Relaxed structures: MgVO3

In MgVO3, one V atom in 8 was replaced by Fe or Bi. All runs used one cell of 40 atoms, in which the atoms and the lattice relaxed.

MgVO3 (Cmcm), spin-polarized, relaxed in r2SCAN+rVV10:
{"group": "Cmcm", "cell": {"a": 5.238, "b": 10.087, "c": 5.214}, "sites": [["Mg", "4c", 0, 0.0745, 0.25], ["O", "4c", 0, 0.2661, 0.25], ["O", "8e", 0.2377, 0.5, 0], ["V", "4c", 0, 0.4294, 0.25]]}

Fe substituting for V in MgVO3 (Cmcm), 1 in 8, spin-polarized, relaxed in r2SCAN:
{"group": "Fmm2", "cell": {"a": 10.447, "b": 10.499, "c": 20.255}, "sites": [["Fe", "4a", 0, 0, 0.4714], ["Mg", "4a", 0, 0, 0.2942], ["Mg", "4a", 0, 0, 0.7935], ["Mg", "8b", 0.25, 0.25, 0.4686], ["Mg", "8c", 0, 0.249, 0.5447], ["Mg", "8d", 0.2497, 0, 0.2184], ["O", "4a", 0, 0, 0.3861], ["O", "4a", 0, 0, 0.8894], ["O", "8b", 0.25, 0.25, 0.3725], ["O", "8c", 0, 0.2496, 0.14], ["O", "8d", 0.2455, 0, 0.1216], ["O", "16e", 0.1245, 0.1176, 0.0062], ["O", "16e", 0.125, 0.1308, 0.7561], ["O", "16e", 0.1256, 0.1318, 0.255], ["O", "16e", 0.1308, 0.1214, 0.511], ["V", "4a", 0, 0, 0.9706], ["V", "8b", 0.25, 0.25, 0.2911], ["V", "8c", 0, 0.25, 0.2212], ["V", "8d", 0.2495, 0, 0.5406]]}

Fe substituting for V in MgVO3 (Cmcm), 1 in 8, spin-polarized, relaxed in PBEsol:
{"group": "Fmm2", "cell": {"a": 10.43, "b": 10.491, "c": 20.308}, "sites": [["Fe", "4a", 0, 0, 0.4719], ["Mg", "4a", 0, 0, 0.295], ["Mg", "4a", 0, 0, 0.7946], ["Mg", "8b", 0.25, 0.25, 0.4681], ["Mg", "8c", 0, 0.2476, 0.5449], ["Mg", "8d", 0.2497, 0, 0.2176], ["O", "4a", 0, 0, 0.3869], ["O", "4a", 0, 0, 0.8902], ["O", "8b", 0.25, 0.25, 0.3715], ["O", "8c", 0, 0.2499, 0.1408], ["O", "8d", 0.2448, 0, 0.1216], ["O", "16e", 0.1235, 0.1177, 0.0059], ["O", "16e", 0.1249, 0.1312, 0.7562], ["O", "16e", 0.1255, 0.1322, 0.2551], ["O", "16e", 0.1312, 0.1214, 0.5107], ["V", "4a", 0, 0, 0.9714], ["V", "8b", 0.25, 0.25, 0.2906], ["V", "8c", 0, 0.25, 0.7217], ["V", "8d", 0.2492, 0, 0.0405]]}

Fe substituting for V in MgVO3 (Cmcm), 1 in 8, spin-polarized, relaxed in r2SCAN+rVV10:
{"group": "Fmm2", "cell": {"a": 10.421, "b": 10.472, "c": 20.222}, "sites": [["Fe", "4a", 0, 0, 0.4715], ["Mg", "4a", 0, 0, 0.2942], ["Mg", "4a", 0, 0, 0.7934], ["Mg", "8b", 0.25, 0.25, 0.4687], ["Mg", "8c", 0, 0.2491, 0.5446], ["Mg", "8d", 0.2496, 0, 0.2184], ["O", "4a", 0, 0, 0.3861], ["O", "4a", 0, 0, 0.889], ["O", "8b", 0.25, 0.25, 0.3726], ["O", "8c", 0, 0.2493, 0.1399], ["O", "8d", 0.2449, 0, 0.1219], ["O", "16e", 0.1244, 0.1177, 0.006], ["O", "16e", 0.125, 0.1308, 0.756], ["O", "16e", 0.1255, 0.1317, 0.2551], ["O", "16e", 0.1307, 0.1215, 0.5111], ["V", "4a", 0, 0, 0.9704], ["V", "8b", 0.25, 0.25, 0.2912], ["V", "8c", 0, 0.2499, 0.2212], ["V", "8d", 0.2497, 0, 0.5408]]}

Bi substituting for V in MgVO3 (Cmcm), 1 in 8, spin-polarized, relaxed in r2SCAN:
40
Lattice="-5.3439 0.0123 -5.341 5.102 0.3783 -5.1015 -0.2377 -10.311 5.6022" pbc="T T T"
O 1.462 -2.117 -6.686
O -1.337 0.07 -6.724
O -1.738 -4.774 -6.122
O 0.729 -4.942 -6.031
Mg 0.284 -0.851 -5.561
V -0.481 -4.117 -4.771
O -0.573 -2.463 -4.695
O 1.484 0.053 -4.073
O -1.642 -9.969 -3.665
O -4.406 -4.986 -3.564
O -1.695 -4.868 -3.482
O 0.812 -4.773 -3.454
O 3.586 -4.824 -3.426
Bi -2.505 -1.191 -2.76
V 2.727 -0.573 -2.705
O 2.566 -2.216 -2.547
Mg -0.272 -9.187 -2.345
O -0.421 -7.26 -2.343
V -0.4 -5.619 -2.22
Mg -3.132 -4.289 -2.101
Mg 2.225 -4.094 -2.131
O -1.138 -0.055 -1.431
O -4.018 -10.098 -1.176
O 1.162 -9.757 -1.047
O 0.899 -5.063 -0.867
O -1.602 -4.945 -0.882
Mg 0.208 -0.746 -0.145
V -2.697 -9.507 0.222
O -2.826 -7.87 0.165
O -0.067 -2.667 0.27
V 2.432 -9.283 0.353
Mg -2.902 -5.915 0.356
V -0.294 -4.311 0.424
O 2.421 -7.643 0.508
Mg 2.322 -5.703 0.489
O -3.993 -10.235 1.325
O -1.414 -9.869 1.32
Mg -0.115 -9.446 2.827
O -0.231 -7.517 2.928
V -0.265 -5.877 3.005

Bi substituting for V in MgVO3 (Cmcm), 1 in 8, spin-polarized, relaxed in PBEsol:
40
Lattice="-5.3298 -0.0245 -5.3232 5.1012 0.3841 -5.0946 -0.2841 -10.3173 5.5596" pbc="T T T"
O 1.409 -2.11 -6.72
O -1.295 0.053 -6.718
O -1.759 -4.812 -6.127
O 0.697 -4.96 -6.045
Mg 0.273 -0.855 -5.531
V -0.51 -4.152 -4.782
O -0.597 -2.5 -4.697
O -3.718 -0.018 -4.225
O 1.513 0.073 -4.039
O -1.668 -10.019 -3.673
O -4.433 -5.025 -3.583
O -1.716 -4.899 -3.495
O 0.779 -4.793 -3.471
O 3.555 -4.801 -3.443
Bi -2.45 -1.216 -2.756
V 2.736 -0.544 -2.676
O 2.559 -2.186 -2.535
Mg -0.265 -9.223 -2.364
O -0.429 -7.285 -2.375
V -0.425 -5.644 -2.243
Mg -3.163 -4.289 -2.12
Mg 2.185 -4.074 -2.149
O -1.12 -0.01 -1.389
O -4.053 -10.134 -1.183
O 1.159 -9.756 -1.026
O 0.867 -5.084 -0.898
O -1.625 -4.988 -0.906
Mg 0.226 -0.762 -0.129
V -2.725 -9.552 0.179
O -2.842 -7.908 0.185
O -0.109 -2.69 0.205
V 2.404 -9.302 0.335
Mg -2.926 -5.957 0.339
V -0.326 -4.331 0.384
O 2.395 -7.663 0.5
Mg 2.29 -5.722 0.463
O -1.428 -9.969 1.303
Mg -0.175 -9.437 2.789
O -0.271 -7.497 2.884
V -0.302 -5.858 2.972

Bi substituting for V in MgVO3 (Cmcm), 1 in 8, spin-polarized, relaxed in r2SCAN+rVV10:
40
Lattice="-5.3361 0.0184 -5.3329 5.0781 0.3882 -5.0776 -0.2328 -10.2924 5.6011" pbc="T T T"
O 1.441 -2.099 -6.651
O -1.335 0.073 -6.711
O -1.751 -4.737 -6.091
O 0.71 -4.923 -5.996
Mg 0.27 -0.832 -5.543
V -0.492 -4.085 -4.743
O -0.588 -2.432 -4.662
O 1.477 0.056 -4.066
O -1.641 -9.938 -3.648
O -4.404 -4.968 -3.544
O -1.703 -4.843 -3.462
O 3.562 -4.808 -3.395
O 0.797 -4.74 -3.426
Bi -2.5 -1.198 -2.768
V 2.719 -0.568 -2.7
O 2.552 -2.209 -2.537
Mg -0.274 -9.161 -2.329
O -0.435 -7.24 -2.342
V -0.41 -5.601 -2.205
Mg -3.133 -4.276 -2.085
Mg 2.204 -4.075 -2.102
O -1.131 -0.072 -1.44
O -4.008 -10.061 -1.168
O 1.157 -9.721 -1.033
O -1.606 -4.925 -0.868
O 0.89 -5.063 -0.849
Mg 0.217 -0.749 -0.156
V -2.689 -9.481 0.23
O -2.816 -7.844 0.173
O -0.057 -2.659 0.279
V 2.427 -9.259 0.364
Mg -2.9 -5.899 0.366
V -0.297 -4.302 0.437
O 2.423 -7.62 0.525
Mg 2.314 -5.689 0.504
O -3.979 -10.217 1.326
O -1.407 -9.845 1.328
Mg -0.113 -9.43 2.83
O -0.241 -7.507 2.937
V -0.268 -5.868 3.011
